Relaxed structures: AlB2

In AlB2, one Al atom in 24 was replaced by Ti, Mo or Ir. All runs used one cell of 72 atoms, in which the atoms and the lattice relaxed.

Ti substituting for Al in AlB2 (P6/mmm), 1 in 24, relaxed in r2SCAN (our DFT code):
{"group": "R-3m", "cell": {"a": 10.355, "c": 19.677}, "sites": [["Al", "3b", 0, 0, 0.5], ["Al", "6c", 0, 0, 0.1684], ["Al", "6c", 0, 0, 0.3346], ["Al", "9d", 0, 0.5, 0.5], ["Al", "9e", 0, 0.5, 0], ["Al", "18h", 0.0018, 0.5009, 0.834], ["Al", "18h", 0.0082, 0.5041, 0.6669], ["B", "36i", 0, 0.334, 0.0837], ["B", "36i", 0, 0.1665, 0.4173], ["B", "36i", 0.0001, 0.1666, 0.9145], ["B", "36i", 0.0001, 0.1664, 0.7485], ["Ti", "3a", 0, 0, 0]]}

Ti substituting for Al in AlB2 (P6/mmm), 1 in 24, relaxed in PBEsol (our DFT code):
{"group": "R-3m", "cell": {"a": 10.367, "c": 19.647}, "sites": [["Al", "3b", 0, 0, 0.5], ["Al", "6c", 0, 0, 0.168], ["Al", "6c", 0, 0, 0.3343], ["Al", "9d", 0, 0.5, 0.5], ["Al", "9e", 0, 0.5, 0], ["Al", "18h", 0.0016, 0.5008, 0.8338], ["Al", "18h", 0.0075, 0.5038, 0.6668], ["B", "36i", 0, 0.3339, 0.9163], ["B", "36i", 0, 0.1665, 0.4172], ["B", "36i", 0.0001, 0.1664, 0.7487], ["B", "36i", 0.0001, 0.1664, 0.915], ["Ti", "3a", 0, 0, 0]]}

Ti substituting for Al in AlB2 (P6/mmm), 1 in 24, relaxed in optPBE-vdW (VASP):
{"group": "R-3m", "cell": {"a": 10.424, "c": 19.888}, "sites": [["Al", "3b", 0, 0, 0.5], ["Al", "6c", 0, 0, 0.1687], ["Al", "6c", 0, 0, 0.3347], ["Al", "9d", 0, 0.5, 0.5], ["Al", "9e", 0, 0.5, 0], ["Al", "18h", 0.0016, 0.5008, 0.834], ["Al", "18h", 0.0083, 0.5041, 0.6669], ["B", "36i", 0, 0.1665, 0.4173], ["B", "36i", 0, 0.334, 0.9163], ["B", "36i", 0.0001, 0.1664, 0.7484], ["B", "36i", 0.0001, 0.1665, 0.9145], ["Ti", "3a", 0, 0, 0]]}

Ti substituting for Al in AlB2 (P6/mmm), 1 in 24, relaxed in r2SCAN+SOC (our DFT code):
{"group": "R-3m", "cell": {"a": 10.355, "c": 19.678}, "sites": [["Al", "3b", 0, 0, 0.5], ["Al", "6c", 0, 0, 0.1684], ["Al", "6c", 0, 0, 0.3345], ["Al", "9d", 0, 0.5, 0.5], ["Al", "9e", 0, 0.5, 0], ["Al", "18h", 0.0018, 0.5009, 0.834], ["Al", "18h", 0.0082, 0.5041, 0.6669], ["B", "36i", 0, 0.1665, 0.4173], ["B", "36i", 0, 0.334, 0.0837], ["B", "36i", 0.0001, 0.1666, 0.9145], ["B", "36i", 0.0001, 0.1664, 0.7485], ["Ti", "3a", 0, 0, 0]]}

Ti substituting for Al in AlB2 (P6/mmm), 1 in 24, relaxed in HSE06 (our DFT code):
{"group": "R-3m", "cell": {"a": 10.35, "c": 19.665}, "sites": [["Al", "3b", 0, 0, 0.5], ["Al", "6c", 0, 0, 0.1683], ["Al", "6c", 0, 0, 0.3346], ["Al", "9d", 0, 0.5, 0.5], ["Al", "9e", 0, 0.5, 0], ["Al", "18h", 0.0019, 0.5009, 0.834], ["Al", "18h", 0.0085, 0.5043, 0.6669], ["B", "36i", 0, 0.334, 0.0837], ["B", "36i", 0, 0.1665, 0.4173], ["B", "36i", 0.0001, 0.1664, 0.9146], ["B", "36i", 0.0001, 0.1664, 0.7484], ["Ti", "3a", 0, 0, 0]]}

Mo substituting for Al in AlB2 (P6/mmm), 1 in 24, relaxed in r2SCAN (our DFT code):
{"group": "R-3m", "cell": {"a": 10.365, "c": 19.608}, "sites": [["Al", "3b", 0, 0, 0.5], ["Al", "6c", 0, 0, 0.1696], ["Al", "6c", 0, 0, 0.3345], ["Al", "9d", 0, 0.5, 0.5], ["Al", "9e", 0, 0.5, 0], ["Al", "18h", 0.0006, 0.5003, 0.8339], ["Al", "18h", 0.0078, 0.5039, 0.6668], ["B", "36i", 0, 0.1661, 0.9138], ["B", "36i", 0.0001, 0.3336, 0.7496], ["B", "36i", 0.0001, 0.1664, 0.4172], ["B", "36i", 0.0001, 0.1664, 0.7487], ["Mo", "3a", 0, 0, 0]]}

Mo substituting for Al in AlB2 (P6/mmm), 1 in 24, relaxed in PBEsol (our DFT code):
{"group": "R-3m", "cell": {"a": 10.382, "c": 19.577}, "sites": [["Al", "3b", 0, 0, 0.5], ["Al", "6c", 0, 0, 0.1691], ["Al", "6c", 0, 0, 0.3343], ["Al", "9d", 0, 0.5, 0.5], ["Al", "9e", 0, 0.5, 0], ["Al", "18h", 0.0008, 0.5004, 0.8338], ["Al", "18h", 0.007, 0.5035, 0.6667], ["B", "36i", 0.0001, 0.1665, 0.4171], ["B", "36i", 0.0001, 0.166, 0.9145], ["B", "36i", 0.0001, 0.1664, 0.7489], ["B", "36i", 0.0001, 0.3337, 0.7495], ["Mo", "3a", 0, 0, 0]]}

Mo substituting for Al in AlB2 (P6/mmm), 1 in 24, relaxed in optPBE-vdW (VASP):
{"group": "R-3m", "cell": {"a": 10.44, "c": 19.815}, "sites": [["Al", "3b", 0, 0, 0.5], ["Al", "6c", 0, 0, 0.1698], ["Al", "6c", 0, 0, 0.3345], ["Al", "9d", 0, 0.5, 0.5], ["Al", "9e", 0, 0.5, 0], ["Al", "18h", 0.0007, 0.5003, 0.8339], ["Al", "18h", 0.0078, 0.5039, 0.6668], ["B", "36i", 0.0001, 0.1664, 0.4172], ["B", "36i", 0.0001, 0.3337, 0.7496], ["B", "36i", 0.0001, 0.166, 0.9138], ["B", "36i", 0.0001, 0.1664, 0.7487], ["Mo", "3a", 0, 0, 0]]}

Mo substituting for Al in AlB2 (P6/mmm), 1 in 24, relaxed in r2SCAN+SOC (our DFT code):
{"group": "R-3m", "cell": {"a": 10.366, "c": 19.606}, "sites": [["Al", "3b", 0, 0, 0.5], ["Al", "6c", 0, 0, 0.1696], ["Al", "6c", 0, 0, 0.3345], ["Al", "9d", 0, 0.5, 0.5], ["Al", "9e", 0, 0.5, 0], ["Al", "18h", 0.0006, 0.5003, 0.8339], ["Al", "18h", 0.0078, 0.5039, 0.6668], ["B", "36i", 0, 0.1661, 0.9138], ["B", "36i", 0.0001, 0.3336, 0.7496], ["B", "36i", 0.0001, 0.1664, 0.4172], ["B", "36i", 0.0001, 0.1664, 0.7487], ["Mo", "3a", 0, 0, 0]]}

Mo substituting for Al in AlB2 (P6/mmm), 1 in 24, relaxed in HSE06 (our DFT code):
{"group": "R-3m", "cell": {"a": 10.362, "c": 19.595}, "sites": [["Al", "3b", 0, 0, 0.5], ["Al", "6c", 0, 0, 0.1694], ["Al", "6c", 0, 0, 0.3343], ["Al", "9d", 0, 0.5, 0.5], ["Al", "9e", 0, 0.5, 0], ["Al", "18h", 0.0007, 0.5003, 0.8338], ["Al", "18h", 0.0074, 0.5037, 0.6667], ["B", "36i", 0.0001, 0.1659, 0.9141], ["B", "36i", 0.0001, 0.1665, 0.4172], ["B", "36i", 0.0001, 0.1664, 0.7488], ["B", "36i", 0.0001, 0.3337, 0.7496], ["Mo", "3a", 0, 0, 0]]}

Ir substituting for Al in AlB2 (P6/mmm), 1 in 24, relaxed in r2SCAN (our DFT code):
{"group": "R-3m", "cell": {"a": 10.379, "c": 19.591}, "sites": [["Al", "3b", 0, 0, 0.5], ["Al", "6c", 0, 0, 0.1682], ["Al", "6c", 0, 0, 0.3337], ["Al", "9d", 0, 0.5, 0.5], ["Al", "9e", 0, 0.5, 0], ["Al", "18h", 0.0001, 0.5001, 0.1665], ["Al", "18h", 0.0021, 0.501, 0.6668], ["B", "36i", 0, 0.1665, 0.0858], ["B", "36i", 0, 0.1665, 0.2504], ["B", "36i", 0.0001, 0.1663, 0.4169], ["B", "36i", 0.0003, 0.3323, 0.0827], ["Ir", "3a", 0, 0, 0]]}

Ir substituting for Al in AlB2 (P6/mmm), 1 in 24, relaxed in PBEsol (our DFT code):
{"group": "R-3m", "cell": {"a": 10.398, "c": 19.545}, "sites": [["Al", "3b", 0, 0, 0.5], ["Al", "6c", 0, 0, 0.168], ["Al", "6c", 0, 0, 0.3336], ["Al", "9d", 0, 0.5, 0.5], ["Al", "9e", 0, 0.5, 0], ["Al", "18h", 0, 0.5, 0.1666], ["Al", "18h", 0.0016, 0.5008, 0.6667], ["B", "36i", 0, 0.1663, 0.9147], ["B", "36i", 0, 0.1665, 0.2503], ["B", "36i", 0.0002, 0.1663, 0.4169], ["B", "36i", 0.0003, 0.3323, 0.0827], ["Ir", "3a", 0, 0, 0]]}

Ir substituting for Al in AlB2 (P6/mmm), 1 in 24, relaxed in optPBE-vdW (VASP):
{"group": "R-3m", "cell": {"a": 10.452, "c": 19.815}, "sites": [["Al", "3b", 0, 0, 0.5], ["Al", "6c", 0, 0, 0.1686], ["Al", "6c", 0, 0, 0.3338], ["Al", "9d", 0, 0.5, 0.5], ["Al", "9e", 0, 0.5, 0], ["Al", "18h", 0.0005, 0.5003, 0.1664], ["Al", "18h", 0.0026, 0.5013, 0.6668], ["B", "36i", 0, 0.1664, 0.0862], ["B", "36i", 0, 0.1665, 0.2505], ["B", "36i", 0.0001, 0.1662, 0.417], ["B", "36i", 0.0004, 0.3323, 0.0826], ["Ir", "3a", 0, 0, 0]]}

Ir substituting for Al in AlB2 (P6/mmm), 1 in 24, relaxed in r2SCAN+SOC (our DFT code):
{"group": "R-3m", "cell": {"a": 10.379, "c": 19.596}, "sites": [["Al", "3b", 0, 0, 0.5], ["Al", "6c", 0, 0, 0.1683], ["Al", "6c", 0, 0, 0.3337], ["Al", "9d", 0, 0.5, 0.5], ["Al", "9e", 0, 0.5, 0], ["Al", "18h", 0.0001, 0.5001, 0.1665], ["Al", "18h", 0.0021, 0.501, 0.6668], ["B", "36i", 0, 0.1665, 0.2504], ["B", "36i", 0, 0.1665, 0.0858], ["B", "36i", 0.0001, 0.1663, 0.4169], ["B", "36i", 0.0003, 0.3323, 0.0827], ["Ir", "3a", 0, 0, 0]]}

Ir substituting for Al in AlB2 (P6/mmm), 1 in 24, relaxed in HSE06 (our DFT code):
{"group": "R-3m", "cell": {"a": 10.381, "c": 19.545}, "sites": [["Al", "3b", 0, 0, 0.5], ["Al", "6c", 0, 0, 0.168], ["Al", "6c", 0, 0, 0.3337], ["Al", "9d", 0, 0.5, 0.5], ["Al", "9e", 0, 0.5, 0], ["Al", "18h", 0.0001, 0.5, 0.8334], ["Al", "18h", 0.0018, 0.5009, 0.6667], ["B", "36i", 0, 0.1665, 0.2504], ["B", "36i", 0, 0.1663, 0.9145], ["B", "36i", 0.0002, 0.1662, 0.4169], ["B", "36i", 0.0003, 0.3322, 0.0828], ["Ir", "3a", 0, 0, 0]]}
